Computed properties of K2Mg2CuAgSe4 (P-1)

K2Mg2CuAgSe4 was built from KMgCuS2 (P2/c) by replacing S by Se, then replacing 50% of the Cu by Ag in an ordered pattern.

How was it computed?
VASP relaxed the cell in PBEsol, with PBE PAW potentials (Mg, K_sv, Cu, Se, Ag), a 500 eV cutoff, Gaussian smearing of 0.02 eV. That geometry also served for the hybrid HSE06 (VASP). A copy was also relaxed with the machine-learned potential PET-OMat-S.

Computing times, on virtual CPUs of a shared Intel Xeon server
Method | k-points | One run
PBEsol (VASP) | 4×5×4 | 4.6 min on 1 CPU
r2SCAN (VASP) | 4×5×4 | 3.1 min on 8 CPUs
MGGAC (VASP) | 4×5×4 | 8.5 min on 2 CPUs
sX-LDA (VASP) | 2×3×3 | 4.3 min on 12 CPUs
HSE06 (VASP) | 2×3×3 | 2.3 min on 12 CPUs
HSE06+BSE (VASP) | 4×5×4 | 44 min on 16 CPUs
PET-OMat-S | n/a | under 1 s on 1 CPU
One run is the wall time to compute the 10-atom cell from scratch, at fixed geometry with those k-points, plus any analysis of its bands, orbitals and charges, which differs between methods. The time of a method with +BSE in its name includes its semilocal bands and screening, but not the run whose gap it borrows.

What does the calculation predict?
Property | Method and value
Band gap (eV) | PBEsol gives 2.02, HSE06 gives 3.16
Formation energy (eV/atom) | PBEsol gives −0.883, PET-OMat-S gives −0.925
Volume per atom (Å³) | PBEsol gives 25.96, PET-OMat-S gives 27.96
Bulk modulus (GPa) | PBEsol gives 19, PET-OMat-S gives 18

In PBEsol the gap is nearly direct; the valence edge is mainly Se p and Cu d. Excitons were added by the Bethe-Salpeter equation (HSE06+BSE, in VASP), on r2SCAN bands moved rigidly to the gap of HSE06. The equation's k-mesh and limited bands can put its refractive index 5% off, or 10% near the absorption edge. HSE06's gap is often 1 to 3 eV too narrow in a wide-gap crystal, and about 1 eV in a thin film, which puts the excitons too low by as much, and an index up to 15% too high. In HSE06+BSE, the mean refractive index at 589 nm is 2.50.

What is known of its stability?
At 0 K, PBEsol finds it unstable, with imaginary vibration at the zone centre (down to 32i cm⁻¹).

Where are the atoms?
The crystal is triclinic (P-1). Its primitive cell in extended XYZ format, in Å:
10
Lattice="7.5032 0.0795 -0.2045 0.0598 5.7944 0.035 -2.0323 0.0221 6.0267" pbc="T T T"
Mg 3.24 0.046 1.398
Mg 2.291 5.85 4.459
Se 0.107 1.228 5.365
Se 5.424 4.668 0.492
Se 4.26 1.347 3.419
Se 1.271 4.549 2.438
K -0.462 1.593 1.56
K 5.992 4.303 4.297
Ag 3.781 2.937 -0.085
Cu 2.765 2.948 2.929